Relaxed structures: Ti3NiSi4

The amount of Ge in Ti3NiSi4 was varied, by putting it in place of one Si atom (10-fold site) in cells of 32, 16 and 8 atoms. In each cell the atoms and the lattice relaxed.

Ge substituting for Si (10-fold site) in Ti3NiSi4 (Pm), 6.25% Ge, relaxed in PBEsol:
32
Lattice="0 7.8615 0 4.1812 -3.9308 -5.2053 -5.6861 0 -6.3362" pbc="T T T"
Ti -0.518 -1.965 -10.44
Si -0.805 0.006 -8.774
Si -0.805 3.925 -8.774
Si -2.252 -1.965 -8.483
Si -2.263 1.965 -8.484
Ti 0.22 -1.965 -7.495
Ti 0.22 1.965 -7.48
Si -3.59 0 -6.698
Si -3.59 3.931 -6.698
Ni -0.952 -0.024 -6.334
Ni -0.952 3.955 -6.334
Si 1.383 0.008 -6.114
Si 1.383 3.923 -6.114
Si -2.091 5.896 -5.971
Ge -2.063 1.965 -5.8
Si 2.825 -1.965 -5.395
Si 2.859 1.965 -5.337
Ti -4.671 5.896 -5.232
Ti 0.246 -1.965 -4.662
Ti 0.304 1.965 -4.644
Ti -2.493 -0.097 -4.164
Ti -2.493 4.028 -4.164
Ti 2.447 -0.014 -3.603
Ti 2.447 3.944 -3.603
Si -0.056 -0.006 -3.007
Si -0.056 3.937 -3.007
Si -1.521 1.965 -2.746
Si -1.484 5.896 -2.66
Ti 0.95 1.965 -1.726
Ti 0.975 5.896 -1.72
Ni -0.246 0.001 -0.563
Ni -0.246 3.93 -0.563

Ge substituting for Si (10-fold site) in Ti3NiSi4 (Pm), 12.5% Ge, relaxed in PBEsol:
16
Lattice="-4.9479 3.9659 -0.5821 4.9479 3.9659 0.5821 4.1692 0 -5.1507" pbc="T T T"
Ge 2.861 5.949 -5.119
Ti 5.152 1.983 -4.053
Ti 5.246 5.949 -4.035
Ti 2.434 3.835 -3.546
Si -0.075 3.983 -2.988
Ti 7.382 4.096 -2.964
Si 4.873 3.949 -2.406
Si 3.402 5.949 -2.177
Si 3.449 1.983 -2.03
Ti 0.926 1.983 -1.723
Ti 0.973 5.949 -1.708
Si -2.826 3.987 -0.964
Ni -0.219 3.948 -0.562
Si 2.122 3.945 -0.382
Si -1.349 1.983 -0.249
Ni 4.729 3.984 0.02

Ge substituting for Si (10-fold site) in Ti3NiSi4 (Pm), 25% Ge, relaxed in PBEsol:
8
Lattice="0 -4.0296 0 -4.9811 0 -0.614 -0.827 0 -5.6765" pbc="T T T"
Ge -2.135 -2.015 -5.767
Ti -4.745 -2.015 -5.178
Ti -2.571 0 -4.066
Si -5.104 0 -3.572
Si -1.571 -2.015 -2.664
Ti -4.07 -2.015 -2.318
Si -2.852 0 -1.05
Ni -0.183 0 -0.546
